Relaxed structures: HfSiC2

In HfSiC2, one Si atom in 7 was replaced by Al or Ga. All runs used one cell of 28 atoms, in which the atoms and the lattice relaxed.

Al substituting for Si in HfSiC2 (R3m), 1 in 7, relaxed in PBEsol (VASP):
{"group": "R3", "cell": {"a": 8.742, "c": 16.618}, "sites": [["Al", "3a", 0, 0, 0.0554], ["C", "3a", 0, 0, 0.4182], ["C", "3a", 0, 0, 0.9341], ["C", "9b", 0.0456, 0.2358, 0.6057], ["C", "9b", 0.0518, 0.2568, 0.0892], ["C", "9b", 0.1397, 0.709, 0.4197], ["C", "9b", 0.1418, 0.714, 0.9388], ["Hf", "3a", 0, 0, 0.5509], ["Hf", "9b", 0.0473, 0.2378, 0.2192], ["Hf", "9b", 0.143, 0.716, 0.5521], ["Si", "9b", 0.0418, 0.235, 0.7196], ["Si", "9b", 0.1445, 0.7142, 0.0527]]}
